Crystal record: LaBiTe3 (Cmcm)

LaBiTe3 was derived from LaAsS3 (P21/m; itself made from LaBO3 by substitution) by replacing S by Te, then replacing As by Bi.

How was it computed?
We optimised the atoms and lattice with plane-wave PBE in VASP, keeping the symmetry. We then ran the hybrid HSE06 (VASP) on the result. For comparison we relaxed it with the machine-learned potential MACE-MPA-0.

Computing times, on virtual CPUs of a shared server
Method | k-points | One run
PBE (VASP) | 5×4×4 | 3.6 min on 4 CPUs
r2SCAN+D3(BJ) (VASP) | 5×4×4 | 8.1 min on 6 CPUs
HSE06 (VASP) | 3×2×2 | 5.8 min on 6 CPUs
MACE-MPA-0 | n/a | under 1 s on 1 CPU
One run is the wall time to compute the 10-atom cell from scratch, at fixed geometry with those k-points, plus any analysis of its bands, orbitals and charges, which differs between methods.

A machine-learned potential finds that this structure, once disturbed, distorts and gains at least 46 meV per atom. The HSE06 k-mesh misses a band edge, which was reached by a step of 0.41 eV along the PBE bands. Spin-orbit coupling is left out of the properties listed below, though the crystal holds Bi and Te.

Where are the atoms?
The crystal is orthorhombic (Cmcm). Its primitive cell in fractional coordinates:
a, b, c = 6.055, 8.187, 7.966 Å; α, β, γ = 90°, 112.34°, 90°
Te 0.8359 0.9645 0.1719
Te 0.1641 0.4645 0.8281
Te 0.5394 0.75 0.5788
Te 0.4606 0.25 0.4212
Te 0.1641 0.0355 0.8281
Te 0.8359 0.5355 0.1719
Bi 0.9664 0.25 0.4327
Bi 0.0336 0.75 0.5673
La 0.6748 0.25 0.8497
La 0.3252 0.75 0.1503

La has 7 Te at 3.16 to 3.50 Å; Bi has 6 Te at 3.03 to 3.40 Å.

What does the calculation predict?
Property | PBE | HSE06 | MACE-MPA-0
Band gap (eV) | 0.03 | 0.52 | n/a
Formation energy (eV/atom) | −0.760 | n/a | −0.805
Volume per atom (Å³) | 36.53 | n/a | 35.10

What has been measured?
A sample of this composition has been made, with a cell that fits R-3m (quoted by Yan et al., 2010).

What is known of its stability?
At 0 K, MACE-MPA-0 finds it unstable against strain.